Relaxed structures: Co3PtNi3

Films of Co3PtNi3 were cut with (0001) or (10-10) faces. Each has the bulk's composition, and bare surfaces. Indices refer to the conventional cell of the ordered crystal (P63/m). The in-plane lattice was held at the bulk's, and all atoms relaxed.

Co3PtNi3 (P63/m), spin-polarized, relaxed in r2SCAN+rVV10:
{"group": "P6_3/m", "cell": {"a": 6.681, "c": 4.097}, "sites": [["Co", "6h", 0.0921, 0.4708, 0.25], ["Ni", "6h", 0.0394, 0.2286, 0.75], ["Pt", "2d", "1/3", "2/3", 0.75]]}

The (0001) surface of Co3PtNi3 (P63/m), 10.2 Å film, spin-polarized, relaxed in r2SCAN+rVV10:
35
Lattice="6.6811 0 0 -3.3406 5.786 0 0 0 21.1655" pbc="T T F"
Pt 3.341 1.929 6.38
Co -0.944 2.702 6.516
Co 1.472 3.617 6.516
Co -0.528 5.252 6.516
Ni 5.277 0.247 6.574
Ni 0.916 1.093 6.574
Ni 3.829 4.447 6.574
Co 3.83 0.558 8.5
Co 1.909 2.19 8.5
Co 4.283 3.038 8.5
Pt 0 3.857 8.532
Ni -0.492 1.32 8.558
Ni 2.443 4.699 8.558
Ni -1.951 5.552 8.558
Ni 5.273 0.227 10.583
Ni 0.901 1.106 10.583
Pt 3.341 1.929 10.583
Co -0.961 2.737 10.583
Co 1.451 3.585 10.583
Ni 3.848 4.453 10.583
Co -0.49 5.25 10.583
Ni -0.492 1.32 12.607
Pt 0 3.857 12.634
Ni 2.443 4.699 12.607
Ni -1.951 5.552 12.607
Co 3.83 0.558 12.665
Co 1.909 2.19 12.665
Co 4.283 3.038 12.665
Ni 5.277 0.247 14.592
Ni 0.916 1.093 14.592
Co -0.944 2.702 14.65
Co 1.472 3.617 14.65
Ni 3.829 4.447 14.592
Co -0.528 5.252 14.65
Pt 3.341 1.929 14.785

The (10-10) surface of Co3PtNi3 (P63/m), 11.5 Å film, spin-polarized, relaxed in r2SCAN:
28
Lattice="6.7051 0 0 0 4.1117 0 0 0 24.0818" pbc="T T F"
Ni 5.365 1.028 6.65
Co 4.042 3.084 6.855
Ni 0.872 1.028 7.45
Ni 6.302 3.084 7.539
Pt 3.3 1.028 8.072
Co 1.875 3.084 8.397
Co 5.744 1.028 8.982
Co 4.294 3.084 9.297
Co 1.47 1.028 9.845
Pt 6.701 3.084 10.113
Ni 3.85 1.028 10.679
Ni 2.454 3.084 10.953
Co 6.2 1.028 11.518
Ni 4.743 3.084 11.793
Ni 1.963 1.028 12.289
Co 0.506 3.084 12.564
Ni 4.251 1.028 13.129
Ni 2.855 3.084 13.402
Pt 0.004 1.028 13.968
Co 5.235 3.084 14.237
Co 2.411 1.028 14.785
Co 0.961 3.084 15.099
Co 4.831 1.028 15.685
Pt 3.405 3.084 16.01
Ni 0.404 1.028 16.543
Ni 5.833 3.084 16.632
Co 2.664 1.028 17.227
Ni 1.34 3.084 17.432

The (10-10) surface of Co3PtNi3 (P63/m), 11.5 Å film, spin-polarized, relaxed in PBEsol:
28
Lattice="6.6565 0 0 0 4.0827 0 0 0 24.0818" pbc="T T F"
Ni 5.296 1.021 6.697
Co 3.977 3.062 6.918
Ni 0.859 1.021 7.499
Ni 6.227 3.062 7.6
Pt 3.266 1.021 8.124
Co 1.894 3.062 8.442
Co 5.691 1.021 9.01
Co 4.274 3.062 9.296
Co 1.454 1.021 9.877
Pt 0 3.062 10.124
Ni 3.828 1.021 10.699
Ni 2.442 3.062 10.937
Co 6.156 1.021 11.515
Ni 4.732 3.062 11.806
Ni 1.924 1.021 12.276
Co 0.501 3.062 12.567
Ni 4.215 1.021 13.145
Ni 2.828 3.062 13.383
Pt 0 1.021 13.958
Co 5.202 3.062 14.205
Co 2.383 1.021 14.786
Co 0.966 3.062 15.072
Co 4.763 1.021 15.64
Pt 3.391 3.062 15.957
Ni 0.429 1.021 16.482
Ni 5.797 3.062 16.582
Co 2.679 1.021 17.164
Ni 1.36 3.062 17.385

The (10-10) surface of Co3PtNi3 (P63/m), 11.5 Å film, spin-polarized, relaxed in r2SCAN+rVV10:
28
Lattice="6.6811 0 0 0 4.0969 0 0 0 24.0818" pbc="T T F"
Ni 5.345 1.024 6.66
Co 4.018 3.073 6.863
Ni 0.871 1.024 7.458
Ni 6.275 3.073 7.554
Pt 3.291 1.024 8.089
Co 1.868 3.073 8.408
Co 5.725 1.024 8.989
Co 4.278 3.073 9.306
Co 1.465 1.024 9.853
Pt 6.677 3.073 10.12
Ni 3.838 1.024 10.685
Ni 2.445 3.073 10.954
Co 6.177 1.024 11.52
Ni 4.726 3.073 11.796
Ni 1.955 1.024 12.285
Co 0.504 3.073 12.562
Ni 4.236 1.024 13.127
Ni 2.843 3.073 13.397
Pt 0.005 1.024 13.962
Co 5.216 3.073 14.229
Co 2.403 1.024 14.776
Co 0.956 3.073 15.093
Co 4.813 1.024 15.673
Pt 3.39 3.073 15.993
Ni 0.406 1.024 16.528
Ni 5.81 3.073 16.624
Co 2.663 1.024 17.219
Ni 1.336 3.073 17.422
